Relaxed structures: Bi

In pure Bi, one Bi atom in 32 was replaced by Sn or Pb. All runs used one cell of 32 atoms, in which the atoms and the lattice relaxed.

Bi (R-3m), relaxed in rSCAN (VASP):
{"group": "R-3m", "cell": {"a": 4.546, "c": 12.367}, "sites": [["Bi", "6c", 0, 0, 0.2317]]}

Sn substituting for Bi in Bi (R-3m), 1 in 32, relaxed in r2SCAN (our DFT code):
{"group": "R3m", "cell": {"a": 18.018, "c": 12.542}, "sites": [["Bi", "3a", 0, 0, 0.2313], ["Bi", "9b", 0.0811, 0.1621, 0.894], ["Bi", "9b", 0.0832, 0.1664, 0.4367], ["Bi", "9b", 0.1652, 0.0826, 0.5671], ["Bi", "9b", 0.1669, 0.3337, 0.1022], ["Bi", "9b", 0.1669, 0.3339, 0.5645], ["Bi", "9b", 0.167, 0.0835, 0.1024], ["Bi", "18c", 0.0004, 0.2497, 0.7693], ["Bi", "18c", 0.0005, 0.2505, 0.2314], ["Sn", "3a", 0, 0, 0.7634]]}

Sn substituting for Bi in Bi (R-3m), 1 in 32, relaxed in PBEsol (our DFT code):
{"group": "R3m", "cell": {"a": 18.036, "c": 11.669}, "sites": [["Bi", "3a", 0, 0, 0.2377], ["Bi", "9b", 0.0002, 0.5001, 0.7618], ["Bi", "9b", 0.0809, 0.1617, 0.9004], ["Bi", "9b", 0.0834, 0.1668, 0.4307], ["Bi", "9b", 0.1657, 0.0828, 0.5718], ["Bi", "9b", 0.1668, 0.0834, 0.0975], ["Bi", "9b", 0.1668, 0.3337, 0.5706], ["Bi", "18c", 0.0005, 0.2496, 0.7642], ["Bi", "18c", 0.0007, 0.2507, 0.2369], ["Sn", "3a", 0, 0, 0.7577]]}

Sn substituting for Bi in Bi (R-3m), 1 in 32, relaxed in rSCAN (VASP):
{"group": "R3m", "cell": {"a": 18.074, "c": 12.484}, "sites": [["Bi", "3a", 0, 0, 0.2317], ["Bi", "9b", 0.0811, 0.1622, 0.8946], ["Bi", "9b", 0.0832, 0.1665, 0.4363], ["Bi", "9b", 0.1652, 0.0826, 0.5673], ["Bi", "9b", 0.1668, 0.3337, 0.1016], ["Bi", "9b", 0.1669, 0.3339, 0.565], ["Bi", "9b", 0.1671, 0.0835, 0.1021], ["Bi", "18c", 0.0004, 0.2497, 0.7689], ["Bi", "18c", 0.0006, 0.2506, 0.2318], ["Sn", "3a", 0, 0, 0.7637]]}

Sn substituting for Bi in Bi (R-3m), 1 in 32, relaxed in LDA (CP2K):
{"group": "R3m", "cell": {"a": 17.86, "c": 11.709}, "sites": [["Bi", "3a", 0, 0, 0.2351], ["Bi", "9b", 0.0808, 0.1615, 0.8985], ["Bi", "9b", 0.0832, 0.1664, 0.4324], ["Bi", "9b", 0.1655, 0.0827, 0.5705], ["Bi", "9b", 0.1668, 0.3336, 0.0972], ["Bi", "9b", 0.1668, 0.3336, 0.5683], ["Bi", "9b", 0.1671, 0.0835, 0.099], ["Bi", "18c", 0.0006, 0.2497, 0.7659], ["Bi", "18c", 0.0008, 0.2507, 0.2353], ["Sn", "3a", 0, 0, 0.7602]]}

Pb substituting for Bi in Bi (R-3m), 1 in 32, relaxed in r2SCAN (our DFT code):
{"group": "R3m", "cell": {"a": 18.037, "c": 12.566}, "sites": [["Bi", "3a", 0, 0, 0.231], ["Bi", "9b", 0.0016, 0.5008, 0.7665], ["Bi", "9b", 0.0824, 0.1649, 0.8979], ["Bi", "9b", 0.0834, 0.1668, 0.436], ["Bi", "9b", 0.1669, 0.3337, 0.5647], ["Bi", "9b", 0.1672, 0.0836, 0.1031], ["Bi", "9b", 0.1674, 0.0837, 0.5638], ["Bi", "18c", 0.0008, 0.2496, 0.7708], ["Bi", "18c", 0.001, 0.2506, 0.2313], ["Pb", "3a", 0, 0, 0.7603]]}

Pb substituting for Bi in Bi (R-3m), 1 in 32, relaxed in PBEsol (our DFT code):
{"group": "R3m", "cell": {"a": 18.055, "c": 11.682}, "sites": [["Bi", "3a", 0, 0, 0.2375], ["Bi", "9b", 0.0028, 0.5014, 0.7589], ["Bi", "9b", 0.0816, 0.1632, 0.9033], ["Bi", "9b", 0.0833, 0.1665, 0.4312], ["Bi", "9b", 0.1669, 0.3337, 0.5702], ["Bi", "9b", 0.1673, 0.0836, 0.0986], ["Bi", "9b", 0.1693, 0.0846, 0.569], ["Bi", "18c", 0.0011, 0.2497, 0.7653], ["Bi", "18c", 0.0015, 0.2509, 0.2375], ["Pb", "3a", 0, 0, 0.7516]]}

Pb substituting for Bi in Bi (R-3m), 1 in 32, relaxed in rSCAN (VASP):
{"group": "R3m", "cell": {"a": 18.089, "c": 12.514}, "sites": [["Bi", "3a", 0, 0, 0.2315], ["Bi", "9b", 0.0016, 0.5008, 0.7662], ["Bi", "9b", 0.0824, 0.1648, 0.8982], ["Bi", "9b", 0.0834, 0.1669, 0.4356], ["Bi", "9b", 0.1669, 0.3338, 0.5653], ["Bi", "9b", 0.1672, 0.0836, 0.1027], ["Bi", "9b", 0.1673, 0.0837, 0.5642], ["Bi", "18c", 0.0008, 0.2496, 0.7703], ["Bi", "18c", 0.001, 0.2506, 0.2318], ["Pb", "3a", 0, 0, 0.7597]]}

Pb substituting for Bi in Bi (R-3m), 1 in 32, relaxed in LDA (CP2K):
{"group": "R3m", "cell": {"a": 17.875, "c": 11.722}, "sites": [["Bi", "3a", 0, 0, 0.2352], ["Bi", "9b", 0.0015, 0.5008, 0.7623], ["Bi", "9b", 0.0816, 0.1631, 0.9007], ["Bi", "9b", 0.0833, 0.1666, 0.4324], ["Bi", "9b", 0.1668, 0.3337, 0.5683], ["Bi", "9b", 0.1673, 0.0836, 0.0996], ["Bi", "9b", 0.1677, 0.0838, 0.5682], ["Bi", "18c", 0.0009, 0.2496, 0.7667], ["Bi", "18c", 0.0011, 0.2507, 0.2355], ["Pb", "3a", 0, 0, 0.7569]]}
